Relaxed structures: U2SbN2

In U2SbN2, a fraction x of the Sb atoms was replaced by P. Every composition used one cell of 10 atoms with 2 of these sites, and the atoms and the lattice relaxed.

U2SbN2 (I4/mmm), spin-polarized, relaxed in SOGGA (VASP):
{"group": "I4/mmm", "cell": {"a": 3.799, "c": 12.003}, "sites": [["N", "4d", 0, 0.5, 0.25], ["Sb", "2a", 0, 0, 0], ["U", "4e", 0, 0, 0.3453]]}

U2SbN2 (I4/mmm), spin-polarized, relaxed in rVV10 (our DFT code):
{"group": "I4/mmm", "cell": {"a": 3.91, "c": 12.481}, "sites": [["N", "4d", 0, 0.5, 0.25], ["Sb", "2a", 0, 0, 0], ["U", "4e", 0, 0, 0.3432]]}

U2SbN2 (started in I4/mmm), spin-polarized, relaxed in r2SCAN (our DFT code):
{"group": "Fmmm", "cell": {"a": 5.477, "b": 5.477, "c": 12.445}, "sites": [["N", "8f", 0.25, 0.25, 0.25], ["Sb", "4a", 0, 0, 0], ["U", "8i", 0, 0, 0.3429]]}

U4SbPN4 (Cmmm), spin-polarized, relaxed in SOGGA (VASP):
{"group": "Cmmm", "cell": {"a": 5.291, "b": 11.7, "c": 5.291}, "sites": [["N", "8m", 0.25, 0.25, 0.2501], ["P", "2a", 0, 0, 0], ["Sb", "2c", 0, 0.5, 0.5], ["U", "4i", 0, 0.3503, 0], ["U", "4j", 0, 0.1495, 0.5]]}

U4SbPN4 (Cmmm), spin-polarized, relaxed in rVV10 (our DFT code):
{"group": "Cmmm", "cell": {"a": 5.452, "b": 12.178, "c": 5.451}, "sites": [["N", "8m", 0.25, 0.25, 0.25], ["P", "2a", 0, 0, 0], ["Sb", "2c", 0, 0.5, 0.5], ["U", "4i", 0, 0.3476, 0], ["U", "4j", 0, 0.1522, 0.5]]}

U2PN2 (I4/mmm), spin-polarized, relaxed in rVV10 (our DFT code):
{"group": "I4/mmm", "cell": {"a": 3.777, "c": 11.868}, "sites": [["N", "4d", 0, 0.5, 0.25], ["P", "2a", 0, 0, 0], ["U", "4e", 0, 0, 0.3532]]}

U2PN2 (I4/mmm), spin-polarized, relaxed in r2SCAN (our DFT code):
{"group": "I4/mmm", "cell": {"a": 3.745, "c": 11.847}, "sites": [["N", "4d", 0, 0.5, 0.25], ["P", "2a", 0, 0, 0], ["U", "4e", 0, 0, 0.3524]]}
